Relaxed structures: Cd5ZnS2Te4

In Cd5ZnS2Te4, every Cd atom was replaced by Mg, Hg or Pb. Each began in the structure of Cd5ZnS2Te4, and the atoms and the lattice relaxed within its symmetry.

Cd5ZnS2Te4 (Cm), relaxed in r2SCAN (VASP):
{"group": "Cm", "cell": {"a": 22.812, "b": 4.429, "c": 7.696, "beta": 109.52}, "sites": [["Cd", "2a", 0.0085, 0.5, 0.4879], ["Cd", "2a", 0.1698, 0.5, 0.0098], ["Cd", "2a", 0.336, 0, 0.9772], ["Cd", "2a", 0.3373, 0.5, 0.5296], ["Cd", "2a", 0.4961, 0.5, 0.0198], ["S", "2a", 0.0456, 0, 0.3765], ["S", "2a", 0.3767, 0.5, 0.8833], ["Te", "2a", 0.039, 0.5, 0.8753], ["Te", "2a", 0.2038, 0.5, 0.3929], ["Te", "2a", 0.2056, 0, 0.8473], ["Te", "2a", 0.377, 0, 0.3691], ["Zn", "2a", 0.1545, 0, 0.4812]]}

Mg5ZnS2Te4 (Cm), relaxed in PBEsol (VASP):
{"group": "Cm", "cell": {"a": 22.249, "b": 4.324, "c": 7.546, "beta": 109.57}, "sites": [["Mg", "2a", 0.0057, 0, 0.9744], ["Mg", "2a", 0.1596, 0, 0.4633], ["Mg", "2a", 0.1618, 0.5, 0.0252], ["Mg", "2a", 0.3326, 0, 0.9949], ["Mg", "2a", 0.49, 0, 0.5133], ["S", "2a", 0.1234, 0, 0.1161], ["S", "2a", 0.4573, 0.5, 0.6251], ["Te", "2a", 0.1226, 0.5, 0.6328], ["Te", "2a", 0.2935, 0.5, 0.1499], ["Te", "2a", 0.2943, 0, 0.6101], ["Te", "2a", 0.4636, 0, 0.1254], ["Zn", "2a", 0.3454, 0.5, 0.5195]]}

Hg5ZnS2Te4 (Cm), relaxed in PBEsol (VASP):
{"group": "Cm", "cell": {"a": 22.735, "b": 4.414, "c": 7.647, "beta": 109.43}, "sites": [["Hg", "2a", 0.0035, 0, 0.9859], ["Hg", "2a", 0.1621, 0, 0.4699], ["Hg", "2a", 0.1658, 0.5, 0.0234], ["Hg", "2a", 0.328, 0, 0.9834], ["Hg", "2a", 0.4926, 0, 0.5117], ["S", "2a", 0.1231, 0, 0.1154], ["S", "2a", 0.4546, 0.5, 0.6261], ["Te", "2a", 0.1233, 0.5, 0.6313], ["Te", "2a", 0.2954, 0.5, 0.1544], ["Te", "2a", 0.2956, 0, 0.6024], ["Te", "2a", 0.4591, 0, 0.1244], ["Zn", "2a", 0.3467, 0.5, 0.5218]]}

Pb5ZnS2Te4 (Cm), relaxed in PBEsol (VASP):
{"group": "Cm", "cell": {"a": 18.531, "b": 4.349, "c": 10.318, "beta": 114.2}, "sites": [["Pb", "2a", 0.1279, 0.5, 0.2879], ["Pb", "2a", 0.139, 0, 0.8483], ["Pb", "2a", 0.2976, 0, 0.621], ["Pb", "2a", 0.4618, 0.5, 0.9929], ["Pb", "2a", 0.4827, 0, 0.4758], ["S", "2a", 0.1226, 0, 0.1186], ["S", "2a", 0.4937, 0.5, 0.3165], ["Te", "2a", 0.1651, 0.5, 0.6506], ["Te", "2a", 0.3091, 0.5, 0.4142], ["Te", "2a", 0.3179, 0, 0.0346], ["Te", "2a", 0.4781, 0, 0.7937], ["Zn", "2a", 0.3544, 0.5, 0.196]]}

Hg5ZnS2Te4 (Cm), held on the lattice of Cd5ZnS2Te4, relaxed in r2SCAN (VASP):
{"group": "Cm", "cell": {"a": 22.811, "b": 4.429, "c": 7.696, "beta": 109.51}, "sites": [["Hg", "2a", 0.0073, 0.5, 0.4888], ["Hg", "2a", 0.1723, 0.5, 0.0195], ["Hg", "2a", 0.3329, 0, 0.9728], ["Hg", "2a", 0.3391, 0.5, 0.5307], ["Hg", "2a", 0.4968, 0.5, 0.0157], ["S", "2a", 0.046, 0, 0.3749], ["S", "2a", 0.3768, 0.5, 0.8843], ["Te", "2a", 0.0405, 0.5, 0.8754], ["Te", "2a", 0.2036, 0, 0.8452], ["Te", "2a", 0.2047, 0.5, 0.3986], ["Te", "2a", 0.3764, 0, 0.3658], ["Zn", "2a", 0.1536, 0, 0.4782]]}

Hg5ZnS2Te4 (Cm), held on the lattice of Cd5ZnS2Te4, relaxed in PBEsol (VASP):
{"group": "Cm", "cell": {"a": 22.618, "b": 4.388, "c": 7.623, "beta": 109.54}, "sites": [["Hg", "2a", 0.0072, 0.5, 0.4879], ["Hg", "2a", 0.1723, 0.5, 0.0189], ["Hg", "2a", 0.3338, 0, 0.9744], ["Hg", "2a", 0.3385, 0.5, 0.5306], ["Hg", "2a", 0.4968, 0.5, 0.015], ["S", "2a", 0.0452, 0, 0.3738], ["S", "2a", 0.377, 0.5, 0.8847], ["Te", "2a", 0.0409, 0.5, 0.875], ["Te", "2a", 0.2041, 0, 0.8454], ["Te", "2a", 0.2047, 0.5, 0.3993], ["Te", "2a", 0.3763, 0, 0.3668], ["Zn", "2a", 0.1532, 0, 0.4782]]}
